Relaxed structures: NiTi2

One point defect at a time was put into NiTi2: Ni-on-Ti antisite; Ti-on-Ni antisite. The perfect cell has 24 atoms. Its lattice was held, and the atoms relaxed.

A neutral Ni-on-Ti antisite in NiTi2 (Fm-3m), 24-atom cell, relaxed in PBE (Quantum ESPRESSO):
{"group": "F-43m", "cell": {"a": 11.7}, "sites": [["Ni", "4a", 0, 0, 0], ["Ni", "16e", 0.1238, 0.1238, 0.6238], ["Ni", "16e", 0.1307, 0.1307, 0.1307], ["Ti", "4b", 0, 0, 0.5], ["Ti", "4c", 0.25, 0.25, 0.25], ["Ti", "4d", 0.25, 0.25, 0.75], ["Ti", "24f", 0, 0, 0.2307], ["Ti", "24g", 0.0021, 0.25, 0.75]]}

A neutral Ti-on-Ni antisite in NiTi2 (Fm-3m), 24-atom cell, relaxed in PBE (Quantum ESPRESSO):
{"group": "Fm-3m", "cell": {"a": 11.7}, "sites": [["Ni", "4b", 0, 0, 0.5], ["Ni", "24d", 0, 0.25, 0.25], ["Ti", "4a", 0, 0, 0], ["Ti", "32f", 0.1241, 0.1241, 0.3759], ["Ti", "32f", 0.1279, 0.1279, 0.1279]]}
